Relaxed structures: Ti2TaNbC4

In Ti2TaNbC4, one Ti atom in 8 (site 1 of 2) was replaced by Sc or Hf. All runs used one cell of 32 atoms, in which the atoms and the lattice relaxed.

Sc substituting for Ti (site 1 of 2) in Ti2TaNbC4 (P4mm), 1 in 8, relaxed in r2SCAN:
{"group": "I4mm", "cell": {"a": 6.259, "c": 17.685}, "sites": [["C", "2a", 0, 0, 0.1271], ["C", "2a", 0, 0, 0.3772], ["C", "2a", 0, 0, 0.6234], ["C", "2a", 0, 0, 0.8744], ["C", "4b", 0, 0.5, 0.1235], ["C", "4b", 0, 0.5, 0.3766], ["C", "8c", 0.2448, 0.2448, 0.5004], ["C", "8c", 0.2498, 0.2498, 0.7487], ["Nb", "2a", 0, 0, 0.2462], ["Nb", "2a", 0, 0, 0.7451], ["Nb", "4b", 0, 0.5, 0.2448], ["Sc", "2a", 0, 0, 0.0027], ["Ta", "8c", 0.2493, 0.2493, 0.3793], ["Ti", "2a", 0, 0, 0.5034], ["Ti", "4b", 0, 0.5, 0.0035], ["Ti", "8c", 0.2494, 0.2494, 0.6225]]}

Sc substituting for Ti (site 1 of 2) in Ti2TaNbC4 (P4mm), 1 in 8, relaxed in PBEsol:
{"group": "I4mm", "cell": {"a": 6.218, "c": 17.547}, "sites": [["C", "2a", 0, 0, 0.1269], ["C", "2a", 0, 0, 0.3772], ["C", "2a", 0, 0, 0.6233], ["C", "2a", 0, 0, 0.8744], ["C", "4b", 0, 0.5, 0.1235], ["C", "4b", 0, 0.5, 0.3765], ["C", "8c", 0.2449, 0.2449, 0.5008], ["C", "8c", 0.2498, 0.2498, 0.7485], ["Nb", "2a", 0, 0, 0.2471], ["Nb", "2a", 0, 0, 0.7454], ["Nb", "4b", 0, 0.5, 0.2455], ["Sc", "2a", 0, 0, 0.0025], ["Ta", "8c", 0.2494, 0.2494, 0.3786], ["Ti", "2a", 0, 0, 0.503], ["Ti", "4b", 0, 0.5, 0.0031], ["Ti", "8c", 0.2495, 0.2495, 0.6229]]}

Hf substituting for Ti (site 1 of 2) in Ti2TaNbC4 (P4mm), 1 in 8, relaxed in r2SCAN:
{"group": "I4mm", "cell": {"a": 6.264, "c": 17.698}, "sites": [["C", "2a", 0, 0, 0.1267], ["C", "2a", 0, 0, 0.3771], ["C", "2a", 0, 0, 0.6234], ["C", "2a", 0, 0, 0.8744], ["C", "4b", 0, 0.5, 0.1236], ["C", "4b", 0, 0.5, 0.3765], ["C", "8c", 0.2457, 0.2457, 0.5004], ["C", "8c", 0.2499, 0.2499, 0.7488], ["Hf", "2a", 0, 0, 0.0032], ["Nb", "2a", 0, 0, 0.2457], ["Nb", "2a", 0, 0, 0.7454], ["Nb", "4b", 0, 0.5, 0.245], ["Ta", "8c", 0.2484, 0.2484, 0.3783], ["Ti", "2a", 0, 0, 0.5036], ["Ti", "4b", 0, 0.5, 0.0038], ["Ti", "8c", 0.2483, 0.2483, 0.6232]]}

Hf substituting for Ti (site 1 of 2) in Ti2TaNbC4 (P4mm), 1 in 8, relaxed in PBEsol:
{"group": "I4mm", "cell": {"a": 6.222, "c": 17.569}, "sites": [["C", "2a", 0, 0, 0.1268], ["C", "2a", 0, 0, 0.3771], ["C", "2a", 0, 0, 0.6233], ["C", "2a", 0, 0, 0.8742], ["C", "4b", 0, 0.5, 0.1236], ["C", "4b", 0, 0.5, 0.3764], ["C", "8c", 0.2454, 0.2454, 0.5007], ["C", "8c", 0.2499, 0.2499, 0.7486], ["Hf", "2a", 0, 0, 0.0029], ["Nb", "2a", 0, 0, 0.2465], ["Nb", "2a", 0, 0, 0.7457], ["Nb", "4b", 0, 0.5, 0.2456], ["Ta", "8c", 0.2486, 0.2486, 0.3777], ["Ti", "2a", 0, 0, 0.5032], ["Ti", "4b", 0, 0.5, 0.0033], ["Ti", "8c", 0.2486, 0.2486, 0.6235]]}
